Relaxed structures from a DFT study of Cu on C's site in C (Fd-3m)

They can include metastable forms and reference structures, such as a clean host or a free molecule. Learned potentials proposed many of the starting structures, and made any amorphous part.

A periodic cell (C127Cu, charge -3), relaxed in r2SCAN:
128
Lattice="7.1195 -7.1195 0 7.1195 0 7.1195 0 -7.1195 7.1195" pbc="T T T"
C 4.875 -3.986 1.323
C 3.132 -2.242 1.325
C 6.541 -5.652 1.468
C 1.468 -0.577 1.468
C 7.593 -8.466 2.234
C 5.769 -6.644 2.239
C 3.998 -4.892 2.226
C 2.223 -3.118 2.227
C 6.682 -7.558 3.107
C 4.876 -5.793 3.133
C 8.452 -5.788 3.108
C 3.111 -4.007 3.111
C 6.683 -3.984 3.132
C 1.323 -2.242 3.132
C 4.895 -2.222 3.112
C 3.131 -0.435 3.132
C 7.578 -10.235 4.005
C 9.343 -8.457 4.007
C 5.788 -8.448 4.001
C 4.003 -6.664 4.002
C 7.563 -6.671 4.001
C 2.224 -4.893 4
C 5.78 -4.892 4.009
C 4.001 -3.115 4.004
C 6.677 -9.345 4.889
C 4.892 -7.563 4.892
C 8.454 -7.564 4.893
C 3.131 -5.795 4.876
C 6.673 -5.784 4.895
C 10.237 -5.786 4.891
C 1.325 -3.987 4.877
C 4.896 -4.006 4.897
C 8.457 -4.002 4.893
C 3.112 -2.222 4.897
C 6.684 -2.241 4.874
C 4.875 -0.435 4.876
C 7.593 -12.002 5.774
C 5.79 -10.235 5.786
C 9.343 -10.23 5.783
C 7.563 -8.454 5.782
C 11.118 -8.456 5.783
C 4.003 -8.45 5.789
C 5.782 -6.674 5.784
C 9.342 -6.673 5.782
C 2.237 -6.644 5.768
C 4.006 -4.894 5.78
C 7.564 -4.893 5.783
C 5.782 -3.118 5.781
C 1.468 -5.651 6.54
C 6.543 -0.575 6.543
C 6.679 -11.129 6.68
C 4.894 -9.348 6.674
C 8.454 -9.342 6.674
C 3.111 -7.56 6.677
C 6.675 -7.564 6.673
C 10.232 -7.563 6.673
C 4.894 -5.783 6.674
C 8.455 -5.783 6.673
C 12.021 -5.789 6.679
C 3.133 -3.988 6.683
C 6.673 -4.005 6.673
C 10.238 -4.003 6.674
C 4.877 -2.244 6.683
C 8.452 -2.22 6.677
C 9.358 -11.995 7.532
C 12.887 -8.469 7.532
Cu 7.575 -13.791 7.566
C 5.768 -11.999 7.595
C 4.001 -10.234 7.573
C 7.564 -10.237 7.565
C 11.12 -10.232 7.554
C 2.241 -8.47 7.595
C 5.783 -8.455 7.563
C 9.344 -8.455 7.564
C 4.001 -6.675 7.564
C 7.563 -6.674 7.563
C 11.125 -6.675 7.563
C 5.783 -4.895 7.564
C 9.343 -4.894 7.562
C 7.563 -3.112 7.562
C 12.021 -7.558 8.448
C 3.111 -5.786 8.448
C 6.679 -2.218 8.447
C 8.451 -11.128 8.453
C 6.674 -9.344 8.454
C 10.238 -9.345 8.454
C 4.896 -7.564 8.453
C 8.456 -7.564 8.454
C 6.674 -5.785 8.455
C 10.233 -5.784 8.453
C 4.893 -4.002 8.451
C 8.454 -4.005 8.453
C 11.122 -12.018 9.338
C 5.779 -10.229 9.344
C 9.339 -10.236 9.339
C 12.908 -10.233 9.338
C 4.006 -8.455 9.345
C 7.564 -8.454 9.343
C 11.127 -8.448 9.339
C 5.782 -6.675 9.345
C 9.343 -6.674 9.344
C 7.562 -4.894 9.344
C 9.36 -13.824 9.357
C 7.53 -11.995 9.364
C 10.234 -11.126 10.232
C 8.454 -9.346 10.235
C 12.018 -9.342 10.23
C 6.675 -7.565 10.233
C 10.237 -7.563 10.235
C 4.894 -5.784 10.236
C 8.454 -5.785 10.233
C 6.677 -4.002 10.236
C 11.123 -13.804 11.123
C 9.338 -12.019 11.121
C 12.909 -12.019 11.127
C 7.558 -10.234 11.124
C 11.124 -10.234 11.123
C 5.779 -8.455 11.119
C 9.339 -8.45 11.125
C 7.563 -6.675 11.126
C 12.017 -11.126 12.016
C 10.234 -9.342 12.015
C 8.451 -7.562 12.017
C 6.68 -5.79 12.021
C 12.888 -13.825 12.889
C 11.126 -12.02 12.907
C 9.34 -10.231 12.909
C 7.531 -8.472 12.885

A periodic cell (C127Cu, charge -1, atomic moments summing to 1.6 μB), relaxed in r2SCAN:
128
Lattice="7.1195 -7.1195 0 7.1195 0 7.1195 0 -7.1195 7.1195" pbc="T T T"
C 4.882 -3.992 1.329
C 3.134 -2.245 1.332
C 6.556 -5.675 1.45
C 1.442 -0.605 1.502
C 5.77 -6.663 2.242
C 4.002 -4.893 2.226
C 2.225 -3.121 2.227
C 7.584 -8.494 2.268
C 6.677 -7.569 3.121
C 4.883 -5.791 3.128
C 8.453 -5.79 3.119
C 3.114 -4.005 3.111
C 6.678 -3.991 3.129
C 1.328 -2.253 3.144
C 4.898 -2.225 3.112
C 3.134 -0.442 3.136
C 7.568 -10.234 4.004
C 5.782 -8.453 4.008
C 9.346 -8.458 4.013
C 4.005 -6.669 4
C 7.563 -6.677 4.008
C 2.226 -4.89 3.995
C 5.781 -4.893 4.009
C 4.004 -3.114 4.004
C 6.674 -9.344 4.895
C 4.892 -7.563 4.895
C 8.455 -7.566 4.898
C 3.134 -5.787 4.872
C 6.674 -5.785 4.895
C 10.235 -5.785 4.896
C 1.327 -3.976 4.864
C 4.898 -4.003 4.896
C 8.454 -4.005 4.894
C 3.115 -2.223 4.897
C 6.678 -2.238 4.879
C 4.882 -0.437 4.879
C 7.584 -11.973 5.74
C 5.783 -10.231 5.786
C 9.344 -10.227 5.779
C 3.997 -8.451 5.786
C 7.561 -8.453 5.786
C 11.121 -8.455 5.781
C 5.781 -6.673 5.785
C 9.343 -6.675 5.786
C 2.238 -6.644 5.755
C 4.008 -4.891 5.78
C 7.562 -4.895 5.785
C 5.783 -3.116 5.784
C 1.442 -5.623 6.505
C 6.555 -0.554 6.557
C 6.679 -11.121 6.669
C 4.891 -9.342 6.674
C 8.455 -9.341 6.673
C 3.106 -7.559 6.678
C 6.672 -7.564 6.674
C 10.236 -7.565 6.674
C 4.891 -5.784 6.674
C 8.454 -5.784 6.674
C 12.015 -5.785 6.675
C 3.133 -3.984 6.676
C 6.674 -4.005 6.675
C 10.235 -4.004 6.675
C 4.882 -2.236 6.679
C 8.453 -2.225 6.681
C 9.356 -11.99 7.533
Cu 7.646 -13.794 7.563
C 5.771 -11.999 7.575
C 4.006 -10.238 7.568
C 7.561 -10.232 7.561
C 11.125 -10.231 7.559
C 2.236 -8.478 7.594
C 5.781 -8.453 7.564
C 9.342 -8.453 7.563
C 12.89 -8.468 7.552
C 3.995 -6.674 7.563
C 7.561 -6.674 7.563
C 11.124 -6.674 7.564
C 5.78 -4.895 7.563
C 9.343 -4.896 7.564
C 7.562 -3.115 7.566
C 8.453 -11.123 8.446
C 3.105 -5.79 8.449
C 6.674 -9.342 8.453
C 10.235 -9.343 8.452
C 4.891 -7.564 8.453
C 8.454 -7.564 8.453
C 12.014 -7.563 8.452
C 6.672 -5.784 8.452
C 10.236 -5.784 8.454
C 4.891 -4.005 8.453
C 8.455 -4.007 8.454
C 6.679 -2.227 8.458
C 11.116 -12.017 9.341
C 5.783 -10.232 9.344
C 9.339 -10.233 9.339
C 12.903 -10.236 9.341
C 4.008 -8.457 9.348
C 7.562 -8.453 9.342
C 11.123 -8.453 9.343
C 5.781 -6.675 9.341
C 9.342 -6.673 9.342
C 7.561 -4.895 9.341
C 9.357 -13.823 9.373
C 7.552 -12 9.359
C 10.23 -11.124 10.231
C 8.454 -9.343 10.232
C 12.015 -9.345 10.233
C 6.673 -7.563 10.231
C 10.235 -7.562 10.232
C 4.892 -5.785 10.231
C 8.455 -5.782 10.23
C 6.674 -4.004 10.233
C 11.125 -13.798 11.127
C 9.341 -12.017 11.125
C 12.901 -12.014 11.12
C 7.562 -10.234 11.123
C 11.12 -10.233 11.123
C 5.781 -8.455 11.119
C 9.34 -8.45 11.121
C 7.563 -6.672 11.119
C 12.015 -11.123 12.014
C 10.229 -9.343 12.015
C 8.454 -7.558 12.009
C 6.678 -5.779 12.005
C 12.889 -13.804 12.885
C 11.123 -12.014 12.904
C 9.339 -10.234 12.907
C 7.552 -8.467 12.887

A periodic cell (C127Cu, charge +1), relaxed in r2SCAN:
128
Lattice="7.1195 -7.1195 0 7.1195 0 7.1195 0 -7.1195 7.1195" pbc="T T T"
C 4.887 -3.995 1.341
C 3.128 -2.244 1.347
C 6.572 -5.696 1.449
C 1.416 -0.625 1.549
C 5.783 -6.676 2.242
C 4.007 -4.897 2.224
C 2.224 -3.126 2.231
C 7.57 -8.512 2.293
C 6.675 -7.573 3.139
C 4.886 -5.782 3.129
C 8.456 -5.792 3.135
C 3.119 -4.006 3.111
C 6.667 -3.993 3.13
C 4.896 -2.224 3.114
C 3.134 -0.453 3.146
C 1.333 -2.261 3.156
C 7.562 -10.234 4.005
C 5.777 -8.456 4.014
C 9.346 -8.46 4.022
C 4.008 -6.674 3.998
C 7.561 -6.678 4.019
C 2.226 -4.888 3.988
C 5.786 -4.895 4.011
C 4.008 -3.115 4.004
C 6.671 -9.344 4.898
C 4.889 -7.564 4.9
C 8.454 -7.567 4.906
C 3.135 -5.778 4.863
C 6.673 -5.786 4.904
C 10.237 -5.785 4.902
C 1.332 -3.968 4.854
C 4.897 -4.003 4.895
C 8.456 -4.007 4.9
C 3.119 -2.223 4.898
C 6.667 -2.236 4.878
C 4.885 -0.446 4.88
C 7.57 -11.956 5.717
C 2.233 -6.648 5.74
C 5.777 -10.23 5.785
C 9.344 -10.224 5.778
C 3.992 -8.451 5.788
C 7.559 -8.454 5.789
C 11.127 -8.452 5.786
C 5.777 -6.674 5.789
C 9.344 -6.675 5.789
C 4.008 -4.891 5.778
C 7.563 -4.895 5.789
C 5.787 -3.116 5.785
C 1.416 -5.604 6.461
C 6.573 -0.531 6.56
C 6.679 -11.113 6.665
C 4.888 -9.342 6.676
C 8.455 -9.339 6.673
C 3.099 -7.553 6.68
C 6.67 -7.563 6.677
C 10.235 -7.563 6.676
C 4.888 -5.784 6.676
C 8.454 -5.786 6.678
C 12.014 -5.789 6.677
C 3.128 -3.986 6.663
C 6.673 -4.007 6.678
C 10.235 -4.006 6.676
C 4.888 -2.234 6.669
C 8.452 -2.231 6.683
C 9.341 -11.992 7.543
Cu 7.743 -13.792 7.568
C 5.789 -12.015 7.561
C 4.006 -10.239 7.564
C 7.561 -10.228 7.56
C 11.127 -10.229 7.565
C 2.222 -8.475 7.587
C 5.778 -8.454 7.564
C 9.344 -8.453 7.564
C 12.911 -8.452 7.566
C 3.992 -6.675 7.565
C 7.56 -6.674 7.564
C 11.127 -6.676 7.566
C 5.778 -4.896 7.564
C 9.343 -4.895 7.565
C 7.561 -3.119 7.568
C 8.45 -11.117 8.446
C 3.099 -5.796 8.449
C 6.673 -9.341 8.452
C 10.235 -9.343 8.452
C 4.889 -7.565 8.454
C 8.454 -7.563 8.451
C 12.015 -7.562 8.454
C 6.67 -5.785 8.452
C 10.235 -5.785 8.452
C 4.889 -4.008 8.454
C 8.454 -4.009 8.456
C 6.679 -2.235 8.463
C 11.111 -12.018 9.341
C 5.785 -10.232 9.344
C 9.341 -10.234 9.341
C 12.897 -10.237 9.344
C 7.563 -8.453 9.34
C 11.124 -8.455 9.344
C 5.778 -6.674 9.34
C 9.344 -6.674 9.339
C 7.559 -4.895 9.34
C 9.353 -13.82 9.388
C 7.572 -12.013 9.356
C 4.007 -8.457 9.35
C 10.228 -11.126 10.234
C 8.454 -9.343 10.23
C 12.012 -9.345 10.236
C 6.673 -7.563 10.225
C 10.236 -7.563 10.229
C 4.888 -5.785 10.23
C 8.455 -5.782 10.223
C 6.672 -4.004 10.23
C 11.126 -13.794 11.131
C 9.343 -12.017 11.131
C 12.896 -12.012 11.114
C 7.573 -10.235 11.125
C 11.118 -10.234 11.124
C 5.785 -8.453 11.119
C 9.342 -8.452 11.117
C 7.561 -6.67 11.109
C 12.011 -11.123 12.012
C 10.228 -9.342 12.015
C 8.455 -7.556 11.994
C 6.675 -5.775 11.99
C 12.901 -13.791 12.887
C 11.126 -12.014 12.906
C 9.342 -10.235 12.907
C 7.573 -8.455 12.893

A periodic cell (C127Cu, charge +1, atomic moments summing to 1.6 μB), relaxed in r2SCAN:
128
Lattice="7.1195 -7.1195 0 7.1195 0 7.1195 0 -7.1195 7.1195" pbc="T T T"
C 4.873 -3.986 1.338
C 3.137 -2.245 1.34
C 6.515 -5.665 1.458
C 1.482 -0.595 1.489
C 5.758 -6.673 2.245
C 3.997 -4.893 2.225
C 2.225 -3.12 2.227
C 7.575 -8.48 2.251
C 6.678 -7.565 3.122
C 4.872 -5.781 3.134
C 8.456 -5.792 3.12
C 3.113 -4.004 3.113
C 6.661 -3.993 3.127
C 1.335 -2.246 3.136
C 4.895 -2.224 3.114
C 3.137 -0.449 3.136
C 7.564 -10.234 4.004
C 5.783 -8.455 4.005
C 9.345 -8.457 4.011
C 4.005 -6.677 4.002
C 7.563 -6.676 4.007
C 2.226 -4.891 3.997
C 5.782 -4.896 4.009
C 4.005 -3.114 4.004
C 6.675 -9.344 4.894
C 4.896 -7.565 4.894
C 8.454 -7.565 4.897
C 3.138 -5.779 4.871
C 6.675 -5.785 4.897
C 10.231 -5.784 4.894
C 1.335 -3.983 4.871
C 4.895 -4.004 4.894
C 8.454 -4.005 4.895
C 3.113 -2.224 4.894
C 6.661 -2.236 4.881
C 4.873 -0.448 4.874
C 7.575 -11.988 5.756
C 5.783 -10.234 5.783
C 9.344 -10.228 5.78
C 4.005 -8.454 5.784
C 7.562 -8.454 5.784
C 11.117 -8.455 5.782
C 2.254 -6.664 5.757
C 5.785 -6.675 5.784
C 9.34 -6.674 5.784
C 4.012 -4.893 5.781
C 7.563 -4.894 5.785
C 5.782 -3.118 5.785
C 1.482 -5.635 6.517
C 6.517 -0.562 6.55
C 6.678 -11.119 6.673
C 4.897 -9.344 6.672
C 8.454 -9.342 6.673
C 3.123 -7.561 6.676
C 6.675 -7.564 6.674
C 10.228 -7.565 6.673
C 4.9 -5.784 6.674
C 8.453 -5.784 6.674
C 11.998 -5.785 6.674
C 3.136 -3.984 6.667
C 6.675 -4.006 6.675
C 10.231 -4.004 6.674
C 4.873 -2.243 6.669
C 8.455 -2.227 6.681
Cu 7.601 -13.792 7.565
C 5.76 -11.998 7.564
C 9.371 -11.991 7.554
C 4.005 -10.235 7.56
C 7.563 -10.233 7.562
C 11.124 -10.232 7.567
C 2.252 -8.477 7.573
C 5.785 -8.454 7.563
C 9.34 -8.454 7.564
C 12.881 -8.469 7.563
C 4.01 -6.674 7.564
C 7.562 -6.674 7.564
C 11.114 -6.674 7.564
C 5.785 -4.894 7.565
C 9.34 -4.894 7.563
C 7.563 -3.116 7.565
C 8.454 -11.121 8.446
C 6.675 -9.343 8.452
C 10.231 -9.344 8.454
C 4.9 -7.564 8.454
C 8.453 -7.564 8.453
C 11.998 -7.563 8.453
C 3.124 -5.787 8.451
C 6.675 -5.784 8.453
C 10.228 -5.783 8.454
C 4.896 -4.004 8.454
C 8.454 -4.006 8.455
C 6.678 -2.229 8.454
C 7.569 -12.014 9.346
C 11.125 -12.014 9.343
C 5.782 -10.23 9.342
C 9.341 -10.235 9.343
C 12.902 -10.234 9.344
C 4.012 -8.456 9.346
C 7.562 -8.454 9.342
C 11.117 -8.455 9.344
C 5.784 -6.673 9.343
C 9.34 -6.674 9.343
C 7.562 -4.894 9.343
C 9.373 -13.804 9.37
C 10.233 -11.125 10.232
C 8.454 -9.343 10.232
C 12.012 -9.343 10.233
C 6.675 -7.563 10.231
C 10.231 -7.564 10.233
C 4.896 -5.783 10.233
C 8.454 -5.783 10.23
C 6.675 -4.004 10.232
C 11.124 -13.791 11.125
C 9.342 -12.014 11.124
C 12.902 -12.012 11.122
C 7.571 -10.234 11.123
C 11.121 -10.234 11.123
C 5.782 -8.452 11.118
C 9.342 -8.454 11.123
C 7.563 -6.672 11.12
C 12.013 -11.124 12.013
C 10.233 -9.342 12.014
C 8.455 -7.556 12.007
C 6.678 -5.783 12.005
C 12.879 -13.794 12.883
C 11.117 -12.013 12.902
C 9.341 -10.233 12.904
C 7.569 -8.453 12.901

A periodic cell (C127Cu, charge +3), relaxed in r2SCAN:
128
Lattice="7.1195 -7.1195 0 7.1195 0 7.1195 0 -7.1195 7.1195" pbc="T T T"
C 4.871 -3.982 1.352
C 3.135 -2.246 1.354
C 6.524 -5.621 1.499
C 1.487 -0.591 1.483
C 7.564 -8.467 2.239
C 5.771 -6.675 2.244
C 3.998 -4.893 2.228
C 2.224 -3.119 2.227
C 6.679 -7.561 3.13
C 4.871 -5.77 3.14
C 8.454 -5.786 3.132
C 3.113 -4.004 3.116
C 6.654 -3.98 3.14
C 1.345 -2.246 3.137
C 4.892 -2.224 3.115
C 3.134 -0.462 3.135
C 7.562 -10.234 4.005
C 5.784 -8.457 4.008
C 9.344 -8.456 4.009
C 4.003 -6.683 4.007
C 7.565 -6.674 4.013
C 2.224 -4.894 4
C 5.783 -4.893 4.013
C 4.005 -3.115 4.005
C 6.676 -9.343 4.897
C 4.898 -7.564 4.897
C 8.455 -7.564 4.901
C 3.134 -5.767 4.874
C 6.675 -5.784 4.902
C 10.233 -5.786 4.898
C 1.345 -3.984 4.873
C 4.892 -4.005 4.895
C 8.456 -4.007 4.898
C 3.113 -2.225 4.894
C 6.654 -2.248 4.87
C 4.871 -0.459 4.87
C 7.564 -12.001 5.77
C 5.783 -10.232 5.782
C 9.344 -10.23 5.783
C 4.008 -8.456 5.783
C 7.564 -8.453 5.785
C 11.117 -8.456 5.782
C 2.239 -6.682 5.773
C 5.786 -6.675 5.786
C 9.343 -6.674 5.786
C 4.011 -4.895 5.785
C 7.565 -4.896 5.787
C 5.783 -3.123 5.783
C 1.488 -5.638 6.526
C 6.526 -0.605 6.509
C 6.679 -11.11 6.676
C 4.898 -9.342 6.675
C 8.455 -9.338 6.675
C 3.129 -7.561 6.677
C 6.676 -7.564 6.676
C 10.229 -7.564 6.675
C 4.901 -5.785 6.675
C 8.454 -5.786 6.676
C 12.003 -5.789 6.678
C 3.135 -3.983 6.656
C 6.675 -4.011 6.675
C 10.233 -4.008 6.675
C 4.872 -2.247 6.658
C 8.453 -2.241 6.676
Cu 7.537 -13.79 7.564
C 5.772 -11.996 7.56
C 9.358 -12.004 7.573
C 4.003 -10.233 7.555
C 7.565 -10.227 7.564
C 11.123 -10.235 7.574
C 2.237 -8.464 7.555
C 5.786 -8.454 7.564
C 9.344 -8.453 7.564
C 12.893 -8.47 7.568
C 4.013 -6.674 7.564
C 7.564 -6.675 7.565
C 11.12 -6.675 7.565
C 5.786 -4.895 7.566
C 9.343 -4.896 7.565
C 7.565 -3.121 7.564
C 8.453 -11.109 8.452
C 6.675 -9.339 8.454
C 10.233 -9.341 8.454
C 4.9 -7.564 8.454
C 8.454 -7.563 8.453
C 12.004 -7.56 8.451
C 3.129 -5.787 8.452
C 6.676 -5.786 8.453
C 10.229 -5.784 8.454
C 4.898 -4.006 8.454
C 8.455 -4.01 8.454
C 6.68 -2.238 8.452
C 11.127 -12.012 9.346
C 5.783 -10.226 9.345
C 9.347 -10.231 9.346
C 12.903 -10.236 9.347
C 4.01 -8.454 9.344
C 7.565 -8.454 9.343
C 11.124 -8.456 9.346
C 5.786 -6.674 9.343
C 9.344 -6.675 9.343
C 7.564 -4.895 9.343
C 9.357 -13.785 9.356
C 7.575 -11.996 9.364
C 10.235 -11.125 10.234
C 8.456 -9.342 10.231
C 12.015 -9.344 10.235
C 6.675 -7.564 10.227
C 10.233 -7.564 10.232
C 4.897 -5.785 10.232
C 8.455 -5.784 10.228
C 6.676 -4.006 10.232
C 11.122 -13.785 11.122
C 9.348 -12.012 11.129
C 12.903 -12.011 11.121
C 7.579 -10.234 11.124
C 11.125 -10.235 11.125
C 5.782 -8.455 11.116
C 9.347 -8.456 11.12
C 7.565 -6.675 11.116
C 12.015 -11.126 12.015
C 10.236 -9.344 12.015
C 8.453 -7.562 11.998
C 6.679 -5.787 11.999
C 12.889 -13.792 12.883
C 11.123 -12.014 12.904
C 9.348 -10.238 12.903
C 7.575 -8.473 12.885

A periodic cell (C127Cu, charge -2, atomic moments summing to 0.8 μB), relaxed in r2SCAN:
128
Lattice="7.1195 -7.1195 0 7.1195 0 7.1195 0 -7.1195 7.1195" pbc="T T T"
C 4.874 -3.987 1.325
C 3.135 -2.242 1.328
C 6.519 -5.682 1.45
C 1.479 -0.582 1.486
C 7.59 -8.47 2.246
C 5.752 -6.658 2.246
C 3.997 -4.892 2.225
C 2.224 -3.116 2.226
C 6.677 -7.562 3.111
C 4.872 -5.792 3.133
C 8.454 -5.791 3.11
C 3.111 -4.005 3.111
C 6.677 -3.993 3.124
C 1.326 -2.243 3.135
C 4.897 -2.223 3.112
C 3.138 -0.436 3.136
C 7.571 -10.233 4.003
C 5.786 -8.451 4.003
C 9.344 -8.455 4.008
C 4.003 -6.67 4.001
C 7.561 -6.674 4
C 2.224 -4.891 3.998
C 5.779 -4.894 4.006
C 4.002 -3.113 4.003
C 6.676 -9.345 4.893
C 4.895 -7.564 4.892
C 8.453 -7.564 4.893
C 3.138 -5.79 4.87
C 6.674 -5.783 4.892
C 10.231 -5.783 4.892
C 1.326 -3.984 4.872
C 4.897 -4.003 4.894
C 8.453 -4.002 4.893
C 3.112 -2.222 4.895
C 6.677 -2.232 4.883
C 4.873 -0.434 4.874
C 7.59 -11.995 5.76
C 5.786 -10.237 5.786
C 9.344 -10.23 5.78
C 7.563 -8.454 5.783
C 11.117 -8.453 5.781
C 4.003 -8.45 5.787
C 5.783 -6.673 5.783
C 9.339 -6.673 5.783
C 2.252 -6.645 5.756
C 4.009 -4.891 5.78
C 7.56 -4.892 5.784
C 5.78 -3.114 5.783
C 1.478 -5.646 6.519
C 6.523 -0.541 6.559
C 6.678 -11.131 6.674
C 4.895 -9.345 6.672
C 8.453 -9.345 6.673
C 3.115 -7.56 6.675
C 6.674 -7.564 6.672
C 10.23 -7.563 6.673
C 4.896 -5.783 6.673
C 8.452 -5.782 6.672
C 12.006 -5.783 6.673
C 3.135 -3.984 6.679
C 6.674 -4 6.674
C 10.231 -4 6.673
C 4.875 -2.238 6.681
C 8.452 -2.214 6.681
C 9.367 -11.995 7.533
C 12.877 -8.464 7.547
Cu 7.605 -13.789 7.566
C 5.756 -12 7.58
C 4.003 -10.235 7.566
C 7.561 -10.239 7.562
C 11.123 -10.23 7.559
C 2.248 -8.471 7.593
C 5.783 -8.454 7.563
C 9.339 -8.454 7.562
C 4.003 -6.673 7.562
C 7.561 -6.673 7.563
C 11.117 -6.673 7.563
C 5.783 -4.892 7.563
C 9.339 -4.891 7.563
C 7.561 -3.106 7.564
C 8.451 -11.132 8.444
C 6.674 -9.345 8.452
C 10.231 -9.345 8.453
C 4.896 -7.563 8.453
C 8.452 -7.564 8.453
C 12.006 -7.562 8.453
C 3.115 -5.786 8.451
C 6.673 -5.782 8.453
C 10.229 -5.783 8.453
C 4.895 -4 8.454
C 8.452 -4.001 8.453
C 6.679 -2.214 8.452
C 7.543 -12.012 9.349
C 11.122 -12.015 9.339
C 5.78 -10.232 9.343
C 9.336 -10.238 9.338
C 12.906 -10.228 9.34
C 4.009 -8.455 9.346
C 7.56 -8.454 9.342
C 11.117 -8.452 9.341
C 5.782 -6.673 9.343
C 9.339 -6.673 9.343
C 7.562 -4.892 9.342
C 9.371 -13.82 9.369
C 10.231 -11.125 10.231
C 8.453 -9.344 10.232
C 12.013 -9.341 10.232
C 6.674 -7.562 10.233
C 10.231 -7.563 10.233
C 4.895 -5.781 10.233
C 8.452 -5.782 10.232
C 6.675 -4 10.233
C 11.123 -13.795 11.125
C 9.337 -12.015 11.12
C 12.905 -12.014 11.123
C 7.559 -10.232 11.123
C 11.12 -10.232 11.123
C 5.779 -8.452 11.12
C 9.337 -8.45 11.124
C 7.561 -6.671 11.125
C 12.013 -11.123 12.013
C 10.232 -9.34 12.014
C 8.454 -7.555 12.015
C 6.676 -5.783 12.014
C 12.872 -13.806 12.881
C 11.117 -12.013 12.904
C 9.336 -10.227 12.906
C 7.544 -8.452 12.897

A periodic cell (C127Cu, atomic moments summing to 0.8 μB), relaxed in r2SCAN:
128
Lattice="7.1195 -7.1195 0 7.1195 0 7.1195 0 -7.1195 7.1195" pbc="T T T"
C 4.888 -3.991 1.333
C 3.127 -2.246 1.339
C 6.585 -5.665 1.454
C 1.416 -0.636 1.529
C 5.785 -6.667 2.239
C 4.007 -4.894 2.222
C 2.223 -3.126 2.229
C 7.564 -8.514 2.285
C 6.674 -7.571 3.131
C 4.888 -5.784 3.125
C 8.451 -5.786 3.129
C 3.119 -4.006 3.11
C 6.674 -3.984 3.133
C 4.895 -2.222 3.113
C 3.127 -0.449 3.138
C 1.329 -2.26 3.15
C 7.559 -10.232 4.003
C 5.775 -8.452 4.011
C 9.342 -8.459 4.016
C 4.005 -6.67 3.998
C 7.559 -6.676 4.013
C 2.223 -4.887 3.99
C 5.783 -4.892 4.009
C 4.004 -3.113 4.003
C 6.669 -9.34 4.896
C 4.885 -7.562 4.898
C 8.454 -7.564 4.901
C 3.128 -5.778 4.868
C 6.671 -5.784 4.9
C 10.237 -5.784 4.898
C 1.329 -3.966 4.856
C 4.895 -4.003 4.894
C 8.454 -4.006 4.897
C 3.119 -2.22 4.897
C 6.674 -2.242 4.874
C 4.889 -0.442 4.882
C 7.564 -11.951 5.72
C 2.221 -6.649 5.748
C 5.775 -10.225 5.784
C 9.342 -10.22 5.777
C 7.558 -8.45 5.786
C 11.126 -8.451 5.784
C 3.986 -8.447 5.788
C 5.775 -6.673 5.786
C 9.344 -6.673 5.787
C 4.002 -4.889 5.778
C 7.561 -4.896 5.786
C 5.783 -3.118 5.782
C 1.416 -5.591 6.475
C 6.589 -0.56 6.554
C 6.674 -11.107 6.665
C 4.885 -9.337 6.674
C 8.454 -9.335 6.672
C 3.091 -7.553 6.681
C 6.668 -7.561 6.675
C 10.238 -7.561 6.675
C 4.885 -5.783 6.673
C 8.454 -5.784 6.675
C 12.025 -5.787 6.676
C 3.126 -3.98 6.666
C 6.671 -4.009 6.675
C 10.237 -4.007 6.675
C 4.889 -2.234 6.673
C 8.45 -2.237 6.676
C 9.339 -11.982 7.54
Cu 7.714 -13.791 7.564
C 5.786 -12 7.567
C 4.004 -10.237 7.565
C 7.559 -10.223 7.56
C 11.124 -10.228 7.561
C 2.22 -8.484 7.585
C 12.907 -8.465 7.559
C 5.775 -8.449 7.563
C 9.344 -8.449 7.562
C 3.987 -6.673 7.563
C 7.559 -6.673 7.563
C 11.131 -6.673 7.563
C 5.775 -4.896 7.563
C 9.344 -4.897 7.563
C 7.559 -3.123 7.565
C 8.45 -11.109 8.45
C 12.025 -7.558 8.449
C 3.091 -5.792 8.444
C 6.671 -9.337 8.451
C 10.237 -9.338 8.451
C 4.884 -7.562 8.452
C 8.454 -7.561 8.451
C 6.668 -5.785 8.451
C 10.238 -5.784 8.451
C 4.885 -4.008 8.451
C 8.454 -4.01 8.454
C 6.674 -2.24 8.461
C 11.106 -12.018 9.338
C 5.783 -10.227 9.344
C 9.342 -10.227 9.34
C 12.894 -10.24 9.342
C 4.002 -8.456 9.347
C 7.561 -8.45 9.339
C 11.128 -8.45 9.34
C 5.775 -6.673 9.339
C 9.344 -6.672 9.339
C 7.558 -4.896 9.34
C 9.341 -13.816 9.377
C 7.561 -11.986 9.37
C 10.227 -11.124 10.232
C 8.454 -9.34 10.229
C 12.011 -9.344 10.234
C 6.671 -7.561 10.226
C 10.237 -7.561 10.228
C 4.885 -5.784 10.228
C 8.454 -5.782 10.225
C 6.67 -4.005 10.23
C 11.124 -13.795 11.127
C 9.342 -12.015 11.129
C 12.894 -12.013 11.114
C 7.567 -10.232 11.123
C 11.117 -10.233 11.123
C 5.783 -8.454 11.117
C 9.342 -8.45 11.117
C 7.559 -6.67 11.112
C 12.011 -11.122 12.011
C 10.228 -9.342 12.013
C 8.451 -7.559 11.997
C 6.674 -5.775 11.995
C 12.906 -13.797 12.888
C 11.128 -12.015 12.906
C 9.342 -10.238 12.905
C 7.562 -8.479 12.875
